Relaxed structures: Co7Ge2Si2

Biaxial strain was applied to Co7Ge2Si2 in the (10-10) plane. Positive strain is tensile. The atoms and the rest of the lattice relaxed, so that the only stress is the imposed one.

Co7Ge2Si2 (P3m1), -1% biaxial strain in the (10-10) plane, spin-polarized, relaxed in LDA:
{"group": "Cm", "cell": {"a": 6.695, "b": 3.785, "c": 9.534, "beta": 90.13}, "sites": [["Co", "2a", 0.0023, 0, 0.5058], ["Co", "2a", 0.1645, 0.5, 0.765], ["Co", "2a", 0.1665, 0.5, 0.2317], ["Co", "2a", 0.3335, 0, 0.6327], ["Co", "2a", 0.3342, 0, 0.3717], ["Co", "2a", 0.3342, 0, 0.8808], ["Co", "2a", 0.3345, 0, 0.1154], ["Ge", "2a", 0.1712, 0.5, 0.4993], ["Ge", "2a", 0.4979, 0.5, 0.2493], ["Si", "2a", 0.1651, 0.5, 0.9977], ["Si", "2a", 0.4961, 0.5, 0.7505]]}

Co7Ge2Si2 (P3m1), +1% biaxial strain in the (10-10) plane, spin-polarized, relaxed in LDA:
{"group": "Cm", "cell": {"a": 6.561, "b": 3.862, "c": 9.734, "beta": 90.09}, "sites": [["Co", "2a", 0.0012, 0, 0.505], ["Co", "2a", 0.1664, 0.5, 0.3703], ["Co", "2a", 0.1664, 0.5, 0.6342], ["Co", "2a", 0.168, 0.5, 0.1146], ["Co", "2a", 0.1683, 0.5, 0.8813], ["Co", "2a", 0.3321, 0, 0.7685], ["Co", "2a", 0.3332, 0, 0.2266], ["Ge", "2a", 0.3365, 0, 0.5012], ["Ge", "2a", 0.4981, 0.5, 0.2549], ["Si", "2a", 0.3326, 0, 0.9973], ["Si", "2a", 0.4973, 0.5, 0.746]]}

Co7Ge2Si2 (P3m1), +2% biaxial strain in the (10-10) plane, spin-polarized, relaxed in LDA:
{"group": "Cm", "cell": {"a": 6.505, "b": 3.9, "c": 9.831, "beta": 90.15}, "sites": [["Co", "2a", 0.0016, 0, 0.5051], ["Co", "2a", 0.1655, 0.5, 0.3696], ["Co", "2a", 0.166, 0.5, 0.6351], ["Co", "2a", 0.1696, 0.5, 0.114], ["Co", "2a", 0.1702, 0.5, 0.8815], ["Co", "2a", 0.3313, 0, 0.7698], ["Co", "2a", 0.3331, 0, 0.2238], ["Ge", "2a", 0.3389, 0, 0.5023], ["Ge", "2a", 0.4964, 0.5, 0.2576], ["Si", "2a", 0.3322, 0, 0.9967], ["Si", "2a", 0.4952, 0.5, 0.7445]]}

Co7Ge2Si2 (P3m1), +2% biaxial strain in the (10-10) plane, other dimensions held, spin-polarized, relaxed in LDA:
{"group": "Cm", "cell": {"a": 6.623, "b": 3.9, "c": 9.831, "beta": 90.0}, "sites": [["Co", "2a", 0.1667, 0.5, 0.2247], ["Co", "2a", 0.1683, 0.5, 0.7693], ["Co", "2a", 0.3316, 0, 0.1144], ["Co", "2a", 0.3318, 0, 0.8813], ["Co", "2a", 0.3338, 0, 0.37], ["Co", "2a", 0.3338, 0, 0.6348], ["Co", "2a", 0.4987, 0.5, 0.5053], ["Ge", "2a", 0.0019, 0, 0.2569], ["Ge", "2a", 0.1633, 0.5, 0.5018], ["Si", "2a", 0.0031, 0, 0.7449], ["Si", "2a", 0.167, 0.5, 0.9968]]}
